Relaxed structures from a DFT study of La on Ga's site in GaSb (F-43m)

They can include metastable forms and reference structures, such as a clean host or a free molecule. Learned potentials proposed many of the starting structures, and made any amorphous part.

A periodic cell (Ga26LaSb27, charge -2), relaxed in HSE06:
54
Lattice="9.157 0 -9.157 0 9.157 -9.157 9.157 9.157 0" pbc="T T T"
Ga 15.279 15.332 -18.163
Sb 10.354 10.573 -17.077
Sb 13.735 13.709 -16.776
Sb 16.829 16.813 -16.564
Ga 12.005 9.264 -15.436
Ga 6.107 9.166 -15.158
Ga 15.372 12.359 -15.164
Ga 18.261 15.157 -15.144
Sb 13.595 10.768 -13.925
Sb 10.673 7.668 -13.764
Sb 10.666 13.725 -13.807
Sb 7.629 10.748 -13.673
Sb 13.881 16.661 -13.722
Sb 17.107 13.486 -13.489
Ga 3.247 9.145 -12.383
Ga 15.034 9.31 -12.305
Ga 12.173 6.117 -12.204
Ga 9.155 9.155 -12.194
Ga 12.212 12.252 -12.221
Ga 15.422 15.088 -12.238
Ga 9.287 15.312 -12.225
Sb 16.26 11.417 -11.248
Sb 10.594 4.545 -10.763
Sb 10.962 16.815 -10.807
Sb 7.603 7.64 -10.682
Sb 13.732 7.646 -10.658
Sb 10.68 10.719 -10.686
Sb 4.536 10.76 -10.674
Sb 13.747 13.744 -10.656
Sb 7.681 13.863 -10.631
Ga 3.106 6.117 -9.181
Ga 9.13 6.074 -9.18
Ga 6.098 9.224 -9.17
Ga 6.001 3.052 -9.05
Ga 12.089 3.089 -9.093
Ga 12.18 9.168 -9.145
Ga 9.187 12.261 -9.129
Sb 7.585 4.619 -7.591
Sb 10.654 7.611 -7.643
Sb 4.556 7.716 -7.631
Sb 13.707 10.643 -7.561
Sb 7.629 10.746 -7.617
Sb 10.704 13.83 -7.633
Ga 9.155 2.996 -6.174
Ga 3.074 3.114 -6.127
Ga 12.237 6.125 -6.12
Ga 6.102 6.212 -6.064
Ga 9.201 9.219 -6.113
Sb 4.593 4.636 -4.566
Sb 10.781 10.702 -4.622
Sb 7.653 7.753 -4.514
Ga 6.118 3.15 -2.98
Ga 0.776 1.927 -2.091
La 8.318 8.876 -0.912

A periodic cell (Ga26LaSb27, charge +2), relaxed in DD-RSH-CAM:
54
Lattice="9.157 0 -9.157 0 9.157 -9.157 9.157 9.157 0" pbc="T T T"
Sb 10.533 10.475 -16.954
Sb 13.646 13.615 -16.796
Sb 16.173 16.651 -16.184
Ga 12.177 9.22 -15.312
Ga 15.25 12.198 -15.25
Ga 9.071 6.144 -15.076
Sb 10.669 13.595 -13.837
Sb 10.685 7.695 -13.708
Sb 13.736 10.659 -13.744
Sb 16.792 13.624 -13.653
Sb 13.71 16.634 -13.723
Sb 7.647 10.808 -13.614
Ga 12.183 6.132 -12.187
Ga 9.145 9.171 -12.174
Ga 15.3 9.214 -12.185
Ga 12.224 12.194 -12.228
Ga 9.154 2.961 -12.107
Ga 6.168 6.032 -12.138
Sb 11.324 16.624 -11.34
Sb 10.674 4.569 -10.68
Sb 7.642 7.631 -10.671
Sb 13.706 7.688 -10.685
Sb 10.67 10.732 -10.678
Sb 13.83 13.602 -10.68
Sb 4.711 10.83 -10.65
Sb 7.726 13.979 -10.598
Sb 16.936 10.483 -10.549
Ga 3.261 6.136 -9.253
Ga 6.221 2.939 -9.158
Ga 12.096 2.955 -9.162
Ga 9.152 6.083 -9.156
Ga 6.154 9.184 -9.168
Ga 12.17 9.17 -9.152
Ga 9.168 12.27 -9.166
La 9.156 17.054 -9.189
Ga 15.073 6.129 -9.077
Sb 13.598 10.823 -7.665
Sb 10.588 14 -7.74
Sb 7.636 4.559 -7.64
Sb 10.669 7.629 -7.648
Sb 4.622 7.694 -7.64
Sb 7.651 10.747 -7.648
Ga 9.147 2.928 -6.227
Ga 2.988 3.304 -6.174
Ga 12.131 6.024 -6.174
Ga 9.171 9.181 -6.152
Ga 6.136 6.132 -6.136
Ga 5.877 0.409 -5.902
Sb 10.65 10.834 -4.717
Sb 4.577 4.689 -4.585
Sb 7.643 7.689 -4.62
Ga 9.244 6.116 -3.262
Ga 3.242 0.45 -3.246
Ga 6.161 3.291 -3

A periodic cell (Ga26LaSb27, charge -1, atomic moments summing to 0.5 μB), relaxed in DD-RSH-CAM:
54
Lattice="9.157 0 -9.157 0 9.157 -9.157 9.157 9.157 0" pbc="T T T"
Ga 12.045 12.052 -18.278
Ga 15.114 15.18 -18.093
Sb 10.363 10.399 -17.107
Sb 13.607 13.582 -16.759
Sb 16.723 16.718 -16.572
Ga 12.061 9.242 -15.415
Ga 9.19 12.052 -15.423
Ga 12.2 15.232 -15.254
Ga 9.17 6.074 -15.182
Ga 6.062 9.157 -15.195
Ga 15.261 12.195 -15.236
Sb 10.701 13.579 -13.852
Sb 13.659 10.675 -13.803
Sb 10.714 7.658 -13.729
Sb 7.642 10.705 -13.73
Sb 16.786 13.722 -13.715
Sb 13.728 16.766 -13.733
Ga 9.375 15.176 -12.338
Ga 9.223 3.157 -12.21
Ga 6.114 6.105 -12.195
Ga 12.266 6.176 -12.173
Ga 3.115 9.17 -12.244
Ga 9.163 9.159 -12.213
Ga 15.275 9.454 -12.192
Ga 6.136 12.249 -12.187
Ga 12.228 12.197 -12.201
Sb 10.751 4.631 -10.663
Sb 7.642 7.64 -10.672
Sb 4.588 10.714 -10.67
Sb 10.69 10.685 -10.669
Sb 13.746 13.73 -10.677
Sb 10.887 16.733 -10.741
Sb 13.752 7.68 -10.594
Sb 7.662 13.794 -10.645
Sb 16.935 10.998 -10.538
Ga 6.104 9.165 -9.153
Ga 6.101 3.157 -9.098
Ga 3.125 6.093 -9.138
Ga 9.17 6.108 -9.148
Ga 12.217 9.18 -9.106
Ga 9.184 12.228 -9.134
Sb 7.655 4.628 -7.569
Sb 10.698 7.636 -7.612
Sb 4.594 7.665 -7.597
Sb 7.643 10.692 -7.622
Sb 13.759 10.717 -7.603
Sb 10.705 13.768 -7.61
Ga 3.091 3.097 -6.079
Ga 6.162 6.184 -6.053
Ga 9.213 9.194 -6.097
Sb 7.734 7.686 -4.553
Sb 10.719 10.726 -4.558
Sb 4.621 4.643 -4.55
La 7.952 8.019 -1.194

A periodic cell (Ga26LaSb27, charge -2), relaxed in DD-RSH-CAM:
54
Lattice="9.157 0 -9.157 0 9.157 -9.157 9.157 9.157 0" pbc="T T T"
Ga 15.268 15.334 -18.168
Sb 10.391 10.599 -17.042
Sb 13.743 13.719 -16.762
Sb 16.819 16.784 -16.568
Ga 12.018 9.245 -15.435
Ga 12.234 15.276 -15.258
Ga 6.101 9.16 -15.195
Ga 15.37 12.335 -15.175
Ga 18.259 15.149 -15.137
Sb 13.599 10.755 -13.919
Sb 10.678 7.655 -13.767
Sb 10.657 13.72 -13.796
Sb 7.622 10.732 -13.689
Sb 13.861 16.695 -13.725
Sb 17.064 13.502 -13.509
Ga 3.217 9.152 -12.364
Ga 15.045 9.317 -12.295
Ga 15.401 15.112 -12.251
Ga 12.186 6.118 -12.202
Ga 9.155 9.151 -12.209
Ga 12.213 12.244 -12.223
Ga 9.246 15.295 -12.237
Ga 6.119 12.284 -12.137
Sb 16.253 11.411 -11.245
Sb 10.931 16.778 -10.839
Sb 10.651 4.573 -10.715
Sb 7.616 7.629 -10.685
Sb 13.738 7.645 -10.663
Sb 4.543 10.742 -10.664
Sb 10.681 10.706 -10.692
Sb 13.722 13.771 -10.669
Sb 7.667 13.846 -10.629
Ga 3.075 6.125 -9.177
Ga 9.149 6.088 -9.164
Ga 6.106 9.197 -9.172
Ga 5.995 3.101 -9.077
Ga 12.121 3.088 -9.069
Ga 12.193 9.166 -9.146
Ga 9.187 12.25 -9.137
Sb 7.596 4.621 -7.589
Sb 10.669 7.618 -7.631
Sb 4.553 7.699 -7.635
Sb 7.634 10.729 -7.624
Sb 13.721 10.666 -7.586
Sb 10.693 13.817 -7.631
Ga 9.157 3.001 -6.16
Ga 3.071 3.099 -6.132
Ga 6.102 6.196 -6.063
Ga 9.2 9.209 -6.107
Sb 4.594 4.622 -4.564
Sb 10.777 10.698 -4.628
Sb 7.64 7.748 -4.516
Ga 0.765 2.022 -2.124
La 8.387 8.939 -0.856

A periodic cell (Ga26LaSb27), relaxed in HSE06:
54
Lattice="9.157 0 -9.157 0 9.157 -9.157 9.157 9.157 0" pbc="T T T"
Ga 12.04 12.037 -18.283
Ga 15.186 15.199 -18.142
Sb 10.317 10.36 -17.158
Sb 13.603 13.612 -16.801
Sb 16.638 16.632 -16.401
Ga 12.036 9.232 -15.439
Ga 9.193 12.038 -15.429
Ga 15.247 12.207 -15.267
Ga 9.222 6.038 -15.126
Sb 10.66 13.62 -13.857
Sb 13.621 10.681 -13.848
Sb 10.73 7.672 -13.717
Sb 7.661 10.733 -13.703
Sb 16.774 13.716 -13.727
Sb 13.724 16.774 -13.744
Ga 15.215 9.355 -12.255
Ga 9.319 15.206 -12.273
Ga 9.219 3.168 -12.243
Ga 6.111 6.109 -12.201
Ga 12.274 6.164 -12.169
Ga 9.164 9.159 -12.201
Ga 12.201 12.211 -12.224
Ga 6.148 12.28 -12.166
Sb 16.703 11.016 -10.767
Sb 11.049 16.647 -10.814
Sb 10.739 4.619 -10.654
Sb 7.639 7.635 -10.679
Sb 4.611 10.731 -10.654
Sb 10.692 10.693 -10.675
Sb 13.74 13.719 -10.694
Sb 13.816 7.697 -10.627
Sb 7.686 13.814 -10.62
Ga 9.171 6.119 -9.151
Ga 6.119 9.161 -9.155
Ga 6.071 3.172 -9.093
Ga 3.182 6.043 -9.091
Ga 12.229 9.195 -9.124
Ga 9.19 12.219 -9.126
Sb 7.668 4.62 -7.579
Sb 4.6 7.676 -7.589
Sb 10.694 7.652 -7.622
Sb 7.641 10.694 -7.622
Sb 13.758 10.724 -7.602
Sb 10.709 13.759 -7.604
Ga 3.089 3.092 -6.07
Ga 12.194 6.083 -6.112
Ga 9.195 9.197 -6.087
Ga 6.044 0.068 -5.982
Ga 6.156 6.17 -6.047
Sb 10.714 10.723 -4.556
Sb 4.62 4.631 -4.548
Sb 7.688 7.702 -4.499
Ga 3.166 0.064 -3.106
La 8.313 8.257 -0.822

A periodic cell (Ga26LaSb27, charge +1, atomic moments summing to 0.6 μB), relaxed in HSE06:
54
Lattice="9.157 0 -9.157 0 9.157 -9.157 9.157 9.157 0" pbc="T T T"
Sb 10.514 10.513 -16.976
Sb 13.644 13.666 -16.785
Sb 16.3 16.552 -16.276
Ga 12.162 9.257 -15.314
Ga 15.255 12.231 -15.256
Ga 9.144 6.101 -15.119
Sb 10.683 13.648 -13.845
Sb 10.699 7.7 -13.722
Sb 13.727 10.701 -13.746
Sb 7.668 10.786 -13.675
Sb 16.775 13.688 -13.66
Sb 13.72 16.825 -13.735
Ga 6.109 6.126 -12.195
Ga 12.198 6.145 -12.191
Ga 9.148 9.178 -12.188
Ga 15.292 9.262 -12.178
Ga 12.216 12.229 -12.22
Ga 9.132 3.03 -12.138
Sb 11.305 16.417 -11.279
Sb 10.686 4.59 -10.684
Sb 7.638 7.642 -10.678
Sb 13.734 7.694 -10.688
Sb 10.684 10.721 -10.687
Sb 13.818 13.669 -10.685
Sb 16.916 10.6 -10.563
Sb 4.647 10.793 -10.639
Sb 7.681 13.857 -10.628
La 9.111 17.218 -9.333
Ga 6.185 3.012 -9.172
Ga 9.156 6.099 -9.161
Ga 6.133 9.177 -9.167
Ga 12.189 9.18 -9.15
Ga 9.163 12.23 -9.155
Ga 12.109 2.991 -9.133
Ga 3.203 6.079 -9.143
Ga 15.128 6.089 -9.124
Sb 13.666 10.793 -7.671
Sb 10.623 13.865 -7.677
Sb 7.635 4.587 -7.631
Sb 10.672 7.643 -7.646
Sb 4.601 7.698 -7.614
Sb 7.631 10.722 -7.63
Ga 9.179 2.972 -6.22
Ga 3.024 3.192 -6.13
Ga 6.13 6.137 -6.114
Ga 12.191 6.118 -6.124
Ga 9.17 9.179 -6.129
Ga 5.966 0.278 -5.976
Sb 4.576 4.663 -4.581
Sb 7.631 7.697 -4.582
Sb 10.636 10.799 -4.645
Ga 3.158 0.292 -3.163
Ga 9.177 6.063 -3.206
Ga 6.127 3.189 -3.035

A periodic cell (Ga26LaSb27), relaxed in DD-RSH-CAM:
54
Lattice="9.157 0 -9.157 0 9.157 -9.157 9.157 9.157 0" pbc="T T T"
Ga 12.049 12.046 -18.294
Ga 15.174 15.19 -18.133
Sb 10.352 10.385 -17.12
Sb 13.6 13.61 -16.79
Sb 16.627 16.621 -16.416
Ga 12.052 9.206 -15.43
Ga 9.181 12.052 -15.421
Ga 15.254 12.209 -15.262
Ga 9.215 6.038 -15.135
Sb 10.664 13.621 -13.854
Sb 13.621 10.684 -13.848
Sb 10.723 7.662 -13.713
Sb 7.654 10.726 -13.703
Sb 16.784 13.714 -13.721
Sb 13.72 16.784 -13.732
Ga 15.2 9.345 -12.264
Ga 9.31 15.198 -12.281
Ga 9.217 3.149 -12.237
Ga 6.112 6.109 -12.202
Ga 12.28 6.168 -12.169
Ga 9.164 9.162 -12.202
Ga 12.206 12.214 -12.219
Ga 6.154 12.285 -12.168
Sb 16.678 11.001 -10.786
Sb 11.027 16.63 -10.826
Sb 10.734 4.62 -10.663
Sb 7.639 7.638 -10.683
Sb 4.613 10.728 -10.664
Sb 10.693 10.695 -10.677
Sb 13.744 13.721 -10.686
Sb 13.821 7.694 -10.619
Sb 7.684 13.824 -10.616
Ga 9.172 6.122 -9.158
Ga 6.12 9.166 -9.16
Ga 6.073 3.161 -9.093
Ga 3.169 6.045 -9.097
Ga 12.228 9.193 -9.129
Ga 9.187 12.224 -9.133
Sb 7.665 4.625 -7.59
Sb 10.696 7.65 -7.624
Sb 4.61 7.665 -7.601
Sb 7.642 10.698 -7.626
Sb 13.756 10.719 -7.603
Sb 10.707 13.757 -7.605
Ga 3.092 3.096 -6.074
Ga 12.196 6.092 -6.104
Ga 9.195 9.198 -6.095
Ga 6.042 0.06 -5.989
Ga 6.166 6.176 -6.047
Sb 4.624 4.635 -4.55
Sb 10.714 10.723 -4.561
Sb 7.695 7.708 -4.495
Ga 3.145 0.062 -3.095
La 8.349 8.296 -0.78

A periodic cell (Ga26LaSb27, charge +1, atomic moments summing to 0.7 μB), relaxed in DD-RSH-CAM:
54
Lattice="9.157 0 -9.157 0 9.157 -9.157 9.157 9.157 0" pbc="T T T"
Sb 10.569 10.546 -16.934
Sb 13.65 13.67 -16.776
Sb 16.318 16.575 -16.308
Ga 12.178 9.221 -15.303
Ga 15.25 12.22 -15.254
Ga 9.117 6.107 -15.112
Sb 10.689 13.638 -13.848
Sb 10.686 7.684 -13.716
Sb 13.732 10.678 -13.744
Sb 7.655 10.781 -13.678
Sb 16.765 13.686 -13.664
Sb 13.717 16.814 -13.727
Ga 9.132 3.032 -12.153
Ga 6.113 6.125 -12.194
Ga 12.196 6.132 -12.193
Ga 9.148 9.183 -12.191
Ga 15.287 9.216 -12.19
Ga 12.218 12.216 -12.224
Sb 11.262 16.432 -11.245
Sb 10.675 4.59 -10.679
Sb 7.636 7.652 -10.679
Sb 13.722 7.677 -10.678
Sb 10.68 10.725 -10.682
Sb 4.642 10.79 -10.656
Sb 13.822 13.658 -10.698
Sb 16.879 10.612 -10.603
Sb 7.681 13.876 -10.624
La 9.139 17.309 -9.295
Ga 6.176 3.011 -9.17
Ga 3.226 6.057 -9.155
Ga 9.156 6.114 -9.158
Ga 6.129 9.19 -9.17
Ga 9.162 12.242 -9.159
Ga 12.131 3.006 -9.142
Ga 15.119 6.091 -9.108
Ga 12.193 9.185 -9.149
Sb 13.666 10.792 -7.656
Sb 10.615 13.887 -7.679
Sb 7.637 4.587 -7.639
Sb 4.608 7.684 -7.63
Sb 10.676 7.652 -7.64
Sb 7.634 10.73 -7.635
Ga 9.169 2.974 -6.215
Ga 3.008 3.203 -6.142
Ga 6.125 6.131 -6.117
Ga 12.191 6.119 -6.12
Ga 9.172 9.19 -6.128
Ga 5.966 0.263 -5.976
Sb 4.577 4.65 -4.581
Sb 7.644 7.678 -4.596
Sb 10.651 10.794 -4.64
Ga 3.151 0.269 -3.154
Ga 9.182 6.042 -3.228
Ga 6.14 3.194 -3.023
